Computed properties of CdSbS3 (C2/m)

CdSbS3 was modelled from CdSbTe3 (C2/m; itself made from ZnPS3 by substitution) by replacing Te by S.

How was it computed?
We optimised the atoms and lattice with plane-wave PBE+D3(BJ) in GPAW, keeping the symmetry.

Computing times, on virtual CPUs of a shared server
Method | k-points | One run
PBE+D3(BJ) (GPAW) | 5×5×4 | 3.1 min on 4 CPUs
One run is the wall time to compute the 10-atom cell from scratch, at fixed geometry with those k-points, plus any analysis of its bands, orbitals and charges, which differs between methods.

A machine-learned potential finds that this structure, once disturbed, distorts and gains at least 10 meV per atom. The formation energy's elemental references include the S8 molecule. In PBE+D3(BJ), the valence edge lies off the points of symmetry and was only roughly located, which at times puts the hole mass 10% or more off.

What does the calculation predict?
Property | PBE+D3(BJ)
Band gap (eV) | 0.73
Formation energy (eV/atom) | −0.288
Volume per atom (Å³) | 23.53
Harmonic-mean electron mass (m_e) | 0.208
Harmonic-mean hole mass (m_e) | 0.60

In PBE+D3(BJ) the gap is indirect; the valence edge is mainly S p; the conduction edge is mainly S s, S p and Cd s.

Where are the atoms?
Monoclinic, C2/m (No. 12), with a = 6.524 Å, b = 11.299 Å, c = 6.745 Å, β = 108.8°
Cd 4g (0, 0.3310, 0)
Sb 4i (0.083, 0, 0.219)
S 8j (0.278, 0.1795, 0.272), 4i (0.255, 0, 0.718)

Cd has 6 S at 2.68 to 2.80 Å.